Computed properties of NbTa2VC2 (Pm)

This crystal was derived from TiTa2VC2 (Pm; itself made from Ta2C by substitution) by replacing Ti by Nb.

Structure relaxed by r2SCAN in our DFT code. Relaxed separately: PBEsol (our DFT code).

Computing times, on virtual CPUs of a shared AMD EPYC server
Method | k-points | One run
r2SCAN (our DFT code) | 8×12×7 | 66 s on 1 CPU
PBEsol (our DFT code) | 8×12×7 | 55 s on 1 CPU
r2SCAN-L (VASP) | 8×12×7 | not given
r2SCAN+SOC (our DFT code) | 8×12×7 | 2.5 min on 2 CPUs
HSE06 (our DFT code) | 7×10×6 | 69 s on 4 CPUs
One run is the wall time to compute the 6-atom cell from scratch, at fixed geometry with those k-points, plus any analysis of its bands, orbitals and charges, which differs between methods.

The formation energy's elemental references include diamond-cubic C. The plasma energy is the unscreened one, from the bands' slopes on the Fermi surface, which was sampled on a fine grid of its own, and not on the k-mesh. It is not the plasmon's energy, which is shifted by transitions between bands. Among metals that have been measured, Drude fits to optical data mostly come within 10% of such values for simple and noble metals. They are up to about 40% lower for transition metals and their compounds, and lower still for strongly correlated ones. The mean over directions is a root mean square. Spin-orbit coupling can matter with Ta: in tests on metals with 5d elements, it lowered the plasma energy by 5% typically and 17% at most. The resistivity is only the part that phonons cause in a perfect, ordered crystal, by the Boltzmann equation with harmonic phonons and no thermal expansion. In tests, half of 74 compounds measured 1.1 to 2 times r2SCAN's value, or 1.2 to 2.1 times PBEsol's, in part from their defects. A quarter measured more, carbides often several times as much, and a few about a third less than was computed. Spin-orbit coupling is left out, and can matter with Ta: in tests with Ta, W, Re, Ir and Pt, leaving it out put the resistivity 4 to 36% low. The mean over directions is the inverse of the mean conductivity, and is near a polycrystal's value.

{"space_group": "Pm (No. 6)", "abc_angstrom": [4.866, 3.073, 5.295], "angles": [90, 90.56, 90], "sites": [["C", "1a", 0.9866, 0, 0.9927], ["C", "1b", 0.9964, 0.5, 0.5072], ["Nb", "1b", 0.2514, 0.5, 0.1656], ["V", "1b", 0.7614, 0.5, 0.831], ["Ta", "1a", 0.7445, 0, 0.331], ["Ta", "1a", 0.2598, 0, 0.6725]]}

Property | Method and value
Formation energy (eV/atom) | r2SCAN gives −0.631, PBEsol gives −0.567
Volume per atom (Å³) | r2SCAN gives 13.19, PBEsol gives 12.97
Resistivity from phonons at 300 K (mean over directions), in μΩ cm | r2SCAN gives 22.2, PBEsol gives 27.1
Drude plasma energy (mean over directions), in eV | r2SCAN gives 3.11, PBEsol gives 2.90

It has no band gap in r2SCAN, and the states at the Fermi level are mainly V d and Ta d. It has none in HSE06 either.

At 0 K, r2SCAN finds no imaginary vibration in a supercell of 144 atoms.